Relaxed structures: Hf3NbO8

Biaxial strain was applied to Hf3NbO8 in the (001) plane. Positive strain is tensile. The atoms and the rest of the lattice relaxed, so that the only stress is the imposed one.

Hf3NbO8 (Pm-3m), unstable to distortion according to a learned potential, relaxed in PBEsol (VASP):
{"group": "Pm-3m", "cell": {"a": 5.004}, "sites": [["Hf", "3c", 0, 0.5, 0.5], ["Nb", "1a", 0, 0, 0], ["O", "8g", 0.2493, 0.2493, 0.2493]]}

Hf3NbO8 (Pm-3m), -3% biaxial strain in the (001) plane, relaxed in r2SCAN (VASP):
{"group": "P4/mmm", "cell": {"a": 4.87, "c": 5.097}, "sites": [["Hf", "1c", 0.5, 0.5, 0], ["Hf", "2e", 0, 0.5, 0.5], ["Nb", "1a", 0, 0, 0], ["O", "8r", 0.2492, 0.2492, 0.2501]]}

Hf3NbO8 (Pm-3m), -3% biaxial strain in the (001) plane, relaxed in PBEsol (VASP):
{"group": "P4/mmm", "cell": {"a": 4.854, "c": 5.085}, "sites": [["Hf", "1c", 0.5, 0.5, 0], ["Hf", "2e", 0, 0.5, 0.5], ["Nb", "1a", 0, 0, 0], ["O", "8r", 0.2488, 0.2488, 0.2498]]}

Hf3NbO8 (Pm-3m), -1.5% biaxial strain in the (001) plane, relaxed in r2SCAN (VASP):
{"group": "P4/mmm", "cell": {"a": 4.946, "c": 5.058}, "sites": [["Hf", "1c", 0.5, 0.5, 0], ["Hf", "2e", 0, 0.5, 0.5], ["Nb", "1a", 0, 0, 0], ["O", "8r", 0.2494, 0.2494, 0.2499]]}

Hf3NbO8 (Pm-3m), -1.5% biaxial strain in the (001) plane, relaxed in PBEsol (VASP):
{"group": "P4/mmm", "cell": {"a": 4.929, "c": 5.043}, "sites": [["Hf", "1c", 0.5, 0.5, 0], ["Hf", "2e", 0, 0.5, 0.5], ["Nb", "1a", 0, 0, 0], ["O", "8r", 0.2491, 0.2491, 0.2496]]}

Hf3NbO8 (Pm-3m), +1.5% biaxial strain in the (001) plane, relaxed in r2SCAN (VASP):
{"group": "P4/mmm", "cell": {"a": 5.096, "c": 4.989}, "sites": [["Hf", "1c", 0.5, 0.5, 0], ["Hf", "2e", 0, 0.5, 0.5], ["Nb", "1a", 0, 0, 0], ["O", "8r", 0.2498, 0.2498, 0.2494]]}

Hf3NbO8 (Pm-3m), +1.5% biaxial strain in the (001) plane, relaxed in PBEsol (VASP):
{"group": "P4/mmm", "cell": {"a": 5.079, "c": 4.97}, "sites": [["Hf", "1c", 0.5, 0.5, 0], ["Hf", "2e", 0, 0.5, 0.5], ["Nb", "1a", 0, 0, 0], ["O", "8r", 0.2495, 0.2495, 0.2491]]}

Hf3NbO8 (Pm-3m), +3% biaxial strain in the (001) plane, relaxed in r2SCAN (VASP):
{"group": "P4/mmm", "cell": {"a": 5.172, "c": 4.961}, "sites": [["Hf", "1c", 0.5, 0.5, 0], ["Hf", "2e", 0, 0.5, 0.5], ["Nb", "1a", 0, 0, 0], ["O", "8r", 0.25, 0.25, 0.2492]]}

Hf3NbO8 (Pm-3m), +3% biaxial strain in the (001) plane, relaxed in PBEsol (VASP):
{"group": "P4/mmm", "cell": {"a": 5.154, "c": 4.94}, "sites": [["Hf", "1c", 0.5, 0.5, 0], ["Hf", "2e", 0, 0.5, 0.5], ["Nb", "1a", 0, 0, 0], ["O", "8r", 0.2496, 0.2496, 0.2489]]}

Hf3NbO8 (Pm-3m), +3% biaxial strain in the (001) plane, other dimensions held, relaxed in r2SCAN (VASP):
{"group": "P4/mmm", "cell": {"a": 5.172, "c": 5.021}, "sites": [["Hf", "1c", 0.5, 0.5, 0], ["Hf", "2e", 0, 0.5, 0.5], ["Nb", "1a", 0, 0, 0], ["O", "8r", 0.2499, 0.2499, 0.2494]]}

Hf3NbO8 (Pm-3m), +3% biaxial strain in the (001) plane, other dimensions held, relaxed in PBEsol (VASP):
{"group": "P4/mmm", "cell": {"a": 5.154, "c": 5.004}, "sites": [["Hf", "1c", 0.5, 0.5, 0], ["Hf", "2e", 0, 0.5, 0.5], ["Nb", "1a", 0, 0, 0], ["O", "8r", 0.2496, 0.2496, 0.2491]]}
